Relaxed structures: W2Au10Zn3Pd

Biaxial strain was applied to W2Au10Zn3Pd in the (001) plane. Positive strain is tensile. Indices refer to the conventional cell of the ordered crystal (Amm2). The atoms and the rest of the lattice relaxed, so that the only stress is the imposed one.

W2Au10Zn3Pd (Amm2), -0.5% biaxial strain in the (001) plane, relaxed in r2SCAN (VASP):
{"group": "Amm2", "cell": {"a": 5.9, "b": 7.607, "c": 11.726}, "sites": [["Au", "2a", 0, 0, 0.5018], ["Au", "2b", 0.5, 0, 0.9988], ["Au", "8f", 0.2489, 0.2451, 0.1264], ["Au", "8f", 0.253, 0.2453, 0.3744], ["Pd", "2a", 0, 0, 0.7603], ["W", "2a", 0, 0, 0.9943], ["W", "2b", 0.5, 0, 0.5009], ["Zn", "2a", 0, 0, 0.2453], ["Zn", "2b", 0.5, 0, 0.2532], ["Zn", "2b", 0.5, 0, 0.7421]]}

W2Au10Zn3Pd (Amm2), -0.5% biaxial strain in the (001) plane, relaxed in PBEsol (VASP):
{"group": "Amm2", "cell": {"a": 5.843, "b": 7.565, "c": 11.608}, "sites": [["Au", "2a", 0, 0, 0.5007], ["Au", "2b", 0.5, 0, 0], ["Au", "8f", 0.2485, 0.2457, 0.1264], ["Au", "8f", 0.2531, 0.2466, 0.3743], ["Pd", "2a", 0, 0, 0.7585], ["W", "2a", 0, 0, 0.9941], ["W", "2b", 0.5, 0, 0.5007], ["Zn", "2a", 0, 0, 0.2464], ["Zn", "2b", 0.5, 0, 0.2532], ["Zn", "2b", 0.5, 0, 0.7436]]}

W2Au10Zn3Pd (Amm2), -1% biaxial strain in the (001) plane, relaxed in r2SCAN (VASP):
{"group": "Amm2", "cell": {"a": 5.87, "b": 7.569, "c": 11.813}, "sites": [["Au", "2a", 0, 0, 0.5035], ["Au", "2b", 0.5, 0, 0.9973], ["Au", "8f", 0.2495, 0.2442, 0.1267], ["Au", "8f", 0.2525, 0.2442, 0.3742], ["Pd", "2a", 0, 0, 0.7604], ["W", "2a", 0, 0, 0.9936], ["W", "2b", 0.5, 0, 0.5013], ["Zn", "2a", 0, 0, 0.2453], ["Zn", "2b", 0.5, 0, 0.253], ["Zn", "2b", 0.5, 0, 0.7422]]}

W2Au10Zn3Pd (Amm2), -1% biaxial strain in the (001) plane, relaxed in PBEsol (VASP):
{"group": "Amm2", "cell": {"a": 5.813, "b": 7.527, "c": 11.692}, "sites": [["Au", "2a", 0, 0, 0.5022], ["Au", "2b", 0.5, 0, 0.9988], ["Au", "8f", 0.2491, 0.245, 0.1266], ["Au", "8f", 0.2526, 0.2456, 0.3741], ["Pd", "2a", 0, 0, 0.7586], ["W", "2a", 0, 0, 0.9934], ["W", "2b", 0.5, 0, 0.5011], ["Zn", "2a", 0, 0, 0.2464], ["Zn", "2b", 0.5, 0, 0.253], ["Zn", "2b", 0.5, 0, 0.7436]]}

W2Au10Zn3Pd (Amm2), -1.5% biaxial strain in the (001) plane, relaxed in r2SCAN (VASP):
{"group": "Amm2", "cell": {"a": 5.841, "b": 7.531, "c": 11.906}, "sites": [["Au", "2a", 0, 0, 0.5049], ["Au", "2b", 0.5, 0, 0.9959], ["Au", "8f", 0.2502, 0.2436, 0.1269], ["Au", "8f", 0.2519, 0.2429, 0.3739], ["Pd", "2a", 0, 0, 0.7603], ["W", "2a", 0, 0, 0.9929], ["W", "2b", 0.5, 0, 0.5019], ["Zn", "2a", 0, 0, 0.2448], ["Zn", "2b", 0.5, 0, 0.253], ["Zn", "2b", 0.5, 0, 0.7432]]}

W2Au10Zn3Pd (Amm2), -1.5% biaxial strain in the (001) plane, relaxed in PBEsol (VASP):
{"group": "Amm2", "cell": {"a": 5.784, "b": 7.489, "c": 11.782}, "sites": [["Au", "2a", 0, 0, 0.5034], ["Au", "2b", 0.5, 0, 0.9978], ["Au", "8f", 0.2495, 0.2443, 0.1269], ["Au", "8f", 0.2522, 0.2446, 0.3739], ["Pd", "2a", 0, 0, 0.7586], ["W", "2a", 0, 0, 0.9927], ["W", "2b", 0.5, 0, 0.5014], ["Zn", "2a", 0, 0, 0.2464], ["Zn", "2b", 0.5, 0, 0.2527], ["Zn", "2b", 0.5, 0, 0.7437]]}

W2Au10Zn3Pd (Amm2), -1.5% biaxial strain in the (001) plane, other dimensions held, relaxed in r2SCAN (VASP):
{"group": "Amm2", "cell": {"a": 5.841, "b": 7.531, "c": 11.644}, "sites": [["Au", "2a", 0, 0, 0.5027], ["Au", "2b", 0.5, 0, 0.9971], ["Au", "8f", 0.2497, 0.2442, 0.1269], ["Au", "8f", 0.2526, 0.2446, 0.3737], ["Pd", "2a", 0, 0, 0.7588], ["W", "2a", 0, 0, 0.9943], ["W", "2b", 0.5, 0, 0.5018], ["Zn", "2a", 0, 0, 0.2468], ["Zn", "2b", 0.5, 0, 0.2525], ["Zn", "2b", 0.5, 0, 0.7439]]}

W2Au10Zn3Pd (Amm2), -1.5% biaxial strain in the (001) plane, other dimensions held, relaxed in PBEsol (VASP):
{"group": "Amm2", "cell": {"a": 5.784, "b": 7.489, "c": 11.531}, "sites": [["Au", "2a", 0, 0, 0.5017], ["Au", "2b", 0.5, 0, 0.9985], ["Au", "8f", 0.2493, 0.2449, 0.1269], ["Au", "8f", 0.2526, 0.2457, 0.3737], ["Pd", "2a", 0, 0, 0.7574], ["W", "2a", 0, 0, 0.9941], ["W", "2b", 0.5, 0, 0.5016], ["Zn", "2a", 0, 0, 0.2473], ["Zn", "2b", 0.5, 0, 0.2524], ["Zn", "2b", 0.5, 0, 0.7449]]}
